Trigonal Ni2CuAs from first principles

The starting structure is that of Cu3P (P-3c1), with the Cu on one of its sites replaced by Ni, and P replaced by As.

Method
VASP relaxed the atoms and the lattice in PBE, with PBE PAW potentials (Ni_pv, Cu, As), a 520 eV cutoff, Gaussian smearing of 0.1 eV and 5×5×4 k-points along the computed cell's own vectors. The spins are collinear and spin–orbit coupling is left out, so no moment has an orbital part. An atom's moment is the part within a sphere round it, so the atoms' moments needn't add up to the cell's.

Computing times, on virtual CPUs of a shared server
Method | k-points | Work | Runs | Total CPU time
PBE (VASP) | 5×5×4 | 1 cell of 24 atoms, relaxed | 4 | 6.2 h
A total includes any relaxation, mostly from another method's geometry, and further runs for band edges, spin states, other properties or references, whose cells and meshes can differ.

A machine-learned potential finds that the relaxed structure, once disturbed, distorts and gains about 16 meV per atom or more. The PBE formation energy is against the pure elements, each relaxed by the same method, and has no fitted corrections. In a test on known compounds, such values lay typically 0.05 eV per atom from measured enthalpies, and over 0.18 in one case of ten. It doesn't show whether the crystal is stable against other compounds.

Structure
The crystal is trigonal, P-3c1 (No. 165), with a = 6.995 Å, c = 7.083 Å. These and the sites are of the conventional cell, and the computed one has 24 atoms.

Element | Site | Position | Spin moment in PBE (μB)
Ni | 12g | 0.3721, 0.0647, 0.0821 | 0.00
Cu | 4d | 1/3, 2/3, 0.1414 | 0.00
Cu | 2a | 0, 0, 1/4 | 0.00
As | 6f | 0, 0.6557, 1/4 | 0.00

Results
Net spin moment of the 24-atom cell: PBE gives 0.00 μB
Formation energy: PBE gives −0.080 eV/atom
Volume: PBE gives 12.51 Å³ per atom

In PBE the state given has no atom with a moment of 0.1 μB or more, and no gap or one of under 0.1 eV. Its spins started with sizes of 1.5 μB on Ni. The crystal was first relaxed from a start with parallel spins, and two other patterns of signs were then tried at that geometry. Both ended with much the same moments as the first. An order that wasn't tried may lie lower. The relaxation kept the symmetry of the atoms and their starting spins. Any distortions of under 0.02 Å were then averaged out.